Relaxed structures: Sc2V2O7

In Sc2V2O7, the spins of the V atoms were started parallel, alternating in sign from one plane of V to the next, or absent. Indices refer to the conventional cell of the ordered crystal (C2/m). The atoms, the lattice and the sizes of the moments relaxed in each state.

Sc2V2O7 (C2/m), spins ferromagnetic, relaxed in r2SCAN (VASP):
{"group": "C2/m", "cell": {"a": 6.263, "b": 8.944, "c": 5.103, "beta": 99.94}, "sites": [["O", "2c", 0, 0, 0.5], ["O", "4i", 0.0718, 0.5, 0.271], ["O", "8j", 0.2265, 0.1698, 0.202], ["Sc", "4g", 0, 0.3135, 0], ["V", "4i", 0.2475, 0.5, 0.6042]]}

Sc2V2O7 (C2/m), spins ferromagnetic, relaxed in PBEsol (VASP):
{"group": "C2/m", "cell": {"a": 6.223, "b": 8.904, "c": 5.085, "beta": 99.79}, "sites": [["O", "2c", 0, 0, 0.5], ["O", "4i", 0.0716, 0.5, 0.2704], ["O", "8j", 0.226, 0.1701, 0.2018], ["Sc", "4g", 0, 0.3136, 0], ["V", "4i", 0.2464, 0.5, 0.6046]]}

Sc2V2O7 (C2/m), spins ferromagnetic, relaxed in SOGGA (VASP):
{"group": "C2/m", "cell": {"a": 6.212, "b": 8.891, "c": 5.077, "beta": 99.69}, "sites": [["O", "2c", 0, 0, 0.5], ["O", "4i", 0.0716, 0.5, 0.2703], ["O", "8j", 0.2261, 0.1702, 0.202], ["Sc", "4g", 0, 0.3135, 0], ["V", "4i", 0.2461, 0.5, 0.6045]]}

Sc2V2O7 (started in C2/m), spins alternating (110) planes, relaxed in r2SCAN (VASP):
{"group": "Cm", "cell": {"a": 6.268, "b": 8.991, "c": 5.058, "beta": 100.3}, "sites": [["O", "2a", 0.0002, 0, 0.5005], ["O", "2a", 0.0688, 0.5, 0.2694], ["O", "2a", 0.4314, 0, 0.7307], ["O", "4b", 0.2273, 0.1726, 0.2082], ["O", "4b", 0.2725, 0.3272, 0.7914], ["Sc", "4b", 0.5, 0.1841, 0], ["V", "2a", 0.2465, 0.5, 0.6135], ["V", "2a", 0.2534, 0, 0.3867]]}

Sc2V2O7 (started in C2/m), spins alternating (110) planes, relaxed in PBEsol (VASP):
{"group": "Cm", "cell": {"a": 6.146, "b": 8.9, "c": 5.103, "beta": 99.57}, "sites": [["O", "2a", 0.0001, 0, 0.5001], ["O", "2a", 0.0749, 0.5, 0.2648], ["O", "2a", 0.4251, 0, 0.7352], ["O", "4b", 0.227, 0.1711, 0.2073], ["O", "4b", 0.273, 0.3289, 0.7926], ["Sc", "4b", 0.5, 0.1868, 0], ["V", "2a", 0.2413, 0.5, 0.602], ["V", "2a", 0.2586, 0, 0.398]]}

Sc2V2O7 (started in C2/m), spins alternating (110) planes, relaxed in SOGGA (VASP):
{"group": "Cm", "cell": {"a": 6.13, "b": 8.887, "c": 5.096, "beta": 99.47}, "sites": [["O", "2a", 0.0001, 0, 0.5003], ["O", "2a", 0.0752, 0.5, 0.2642], ["O", "2a", 0.4249, 0, 0.7358], ["O", "4b", 0.2272, 0.1712, 0.2079], ["O", "4b", 0.2728, 0.3287, 0.7919], ["Sc", "4b", 0.5, 0.1869, 0], ["V", "2a", 0.2407, 0.5, 0.6018], ["V", "2a", 0.2593, 0, 0.3982]]}

Sc2V2O7 (C2/m), no spin, relaxed in r2SCAN (VASP) (doubtful):
{"group": "C2/m", "cell": {"a": 6.214, "b": 8.944, "c": 5.103, "beta": 99.88}, "sites": [["O", "2c", 0, 0, 0.5], ["O", "4i", 0.074, 0.5, 0.2674], ["O", "8j", 0.2274, 0.1706, 0.2066], ["Sc", "4g", 0, 0.3138, 0], ["V", "4i", 0.2451, 0.5, 0.6035]]}

Sc2V2O7 (C2/m), no spin, relaxed in PBEsol (VASP):
{"group": "C2/m", "cell": {"a": 6.144, "b": 8.899, "c": 5.103, "beta": 99.57}, "sites": [["O", "2c", 0, 0, 0.5], ["O", "4i", 0.0749, 0.5, 0.2646], ["O", "8j", 0.227, 0.1711, 0.2075], ["Sc", "4g", 0, 0.3132, 0], ["V", "4i", 0.2412, 0.5, 0.6019]]}

Sc2V2O7 (C2/m), no spin, relaxed in SOGGA (VASP):
{"group": "C2/m", "cell": {"a": 6.124, "b": 8.888, "c": 5.098, "beta": 99.46}, "sites": [["O", "2c", 0, 0, 0.5], ["O", "4i", 0.0753, 0.5, 0.2639], ["O", "8j", 0.2272, 0.1714, 0.2083], ["Sc", "4g", 0, 0.3131, 0], ["V", "4i", 0.2403, 0.5, 0.6018]]}
